Relaxed structures: ScCuO2

In ScCuO2, every O atom was replaced by S or Se. Each began in the structure of ScCuO2, and the atoms and the lattice relaxed within its symmetry.

ScCuO2 (R-3m), relaxed in vdW-DF-cx (SIESTA):
{"group": "R-3m", "cell": {"a": 3.204, "c": 17.157}, "sites": [["Cu", "3a", 0, 0, 0], ["O", "6c", 0, 0, 0.1073], ["Sc", "3b", 0, 0, 0.5]]}

ScCuS2 (R-3m), relaxed in HSE06 (VASP):
{"group": "R-3m", "cell": {"a": 3.806, "c": 21.031}, "sites": [["Cu", "3a", 0, 0, 0], ["S", "6c", 0, 0, 0.1019], ["Sc", "3b", 0, 0, 0.5]]}

ScCuS2 (R-3m), relaxed in PBEsol (VASP):
{"group": "R-3m", "cell": {"a": 3.745, "c": 20.878}, "sites": [["Cu", "3a", 0, 0, 0], ["S", "6c", 0, 0, 0.1009], ["Sc", "3b", 0, 0, 0.5]]}

ScCuSe2 (R-3m), relaxed in HSE06 (VASP):
{"group": "R-3m", "cell": {"a": 3.971, "c": 22.254}, "sites": [["Cu", "3a", 0, 0, 0], ["Sc", "3b", 0, 0, 0.5], ["Se", "6c", 0, 0, 0.1018]]}

ScCuSe2 (R-3m), relaxed in PBEsol (VASP):
{"group": "R-3m", "cell": {"a": 3.905, "c": 22.123}, "sites": [["Cu", "3a", 0, 0, 0], ["Sc", "3b", 0, 0, 0.5], ["Se", "6c", 0, 0, 0.1009]]}

ScCuSe2 (R-3m), relaxed in r2SCAN (VASP):
{"group": "R-3m", "cell": {"a": 3.96, "c": 22.185}, "sites": [["Cu", "3a", 0, 0, 0], ["Sc", "3b", 0, 0, 0.5], ["Se", "6c", 0, 0, 0.101]]}

ScCuSe2 (R-3m), relaxed in vdW-DF-cx (SIESTA):
{"group": "R-3m", "cell": {"a": 3.913, "c": 22.513}, "sites": [["Cu", "3a", 0, 0, 0], ["Sc", "3b", 0, 0, 0.5], ["Se", "6c", 0, 0, 0.1014]]}
